Relaxed structures: Li2ScTa

The amount of Zn in Li2ScTa was varied, by putting it in place of one Li atom (next to 6 Li, 4 Sc and 2 Ta) in cells of 32, 16 and 8 atoms. In each cell the atoms and the lattice relaxed.

Li2ScTa (Pmm2), relaxed in LDA (GPAW):
{"group": "Pmm2", "cell": {"a": 2.714, "b": 5.241, "c": 5.006}, "sites": [["Li", "1b", 0, 0.5, 0.6668], ["Li", "1d", 0.5, 0.5, 0.2019], ["Sc", "1a", 0, 0, 0.9821], ["Ta", "1c", 0.5, 0, 0.4826]]}

Zn substituting for Li (next to 6 Li, 4 Sc and 2 Ta) in Li2ScTa (Pmm2), 25% Zn, relaxed in LDA (GPAW):
8
Lattice="-5.3819 0 0 2.6909 0 5.0944 -2.6909 4.9808 0" pbc="T T T"
Zn -4.036 2.49 0.914
Li -1.345 2.49 1.165
Ta -4.036 0.287 2.374
Ta -4.036 4.693 2.374
Li -2.628 2.49 3.482
Li -0.063 2.49 3.482
Sc -2.691 0 4.991
Sc 0 0 4.991
